Computed properties of Mg5Au4Ge (P4/mmm)

The starting structure is a calculated one from the Alexandria database (agm003638262).

We optimised the atoms and lattice with plane-wave r2SCAN in our DFT code, keeping the symmetry. For comparison we relaxed it with PBEsol (our DFT code) and the machine-learned potential MACE-MPA-0.

Computing times, on virtual CPUs of a shared AMD EPYC server
Method | k-points | One run
r2SCAN (our DFT code) | 10×10×2 | 53 s on 1 CPU
r2SCAN (VASP) | 10×10×2 | not given
PBEsol (our DFT code) | 10×10×2 | 37 s on 1 CPU
r2SCAN+SOC (our DFT code) | 10×10×2 | 59 s on 2 CPUs
v2-sregTM (VASP) | 10×10×2 | not given
HSE06 (our DFT code) | 10×10×2 | 40 s on 8 CPUs
HISS (our DFT code) | 10×10×2 | 44 s on 8 CPUs
MACE-MPA-0 | n/a | under 1 s on 1 CPU
One run is the wall time to compute the 10-atom cell from scratch, at fixed geometry with those k-points, plus any analysis of its bands, orbitals and charges, which differs between methods.

The density of states is a broadened average over interpolated bands, and can be 20% or more from the value at the Fermi level itself.

{"space_group": "P4/mmm (No. 123)", "abc_angstrom": [3.245, 3.245, 16.897], "angles": [90, 90, 90], "sites": [["Mg", "1a", 0, 0, 0], ["Mg", "2g", 0, 0, 0.1967], ["Mg", "2g", 0, 0, 0.3926], ["Ge", "1d", 0.5, 0.5, 0.5], ["Au", "2h", 0.5, 0.5, 0.0979], ["Au", "2h", 0.5, 0.5, 0.2945]]}

At 0 K, PBEsol finds no imaginary vibration at the zone centre.

Property | Method and value
Formation energy (eV/atom) | r2SCAN gives −0.497, PBEsol gives −0.502, MACE-MPA-0 gives −0.502
Volume per atom (Å³) | r2SCAN gives 17.80, PBEsol gives 17.62, MACE-MPA-0 gives 18.23
Bulk modulus (GPa) | PBEsol gives 84, MACE-MPA-0 gives 66
Density of states at E_F (states/eV per atom) | r2SCAN gives 0.26, PBEsol gives 0.27
Highest phonon at Γ (cm⁻¹) | PBEsol gives 278, MACE-MPA-0 gives 249

It has no band gap in r2SCAN. It has none in HSE06 or HISS either.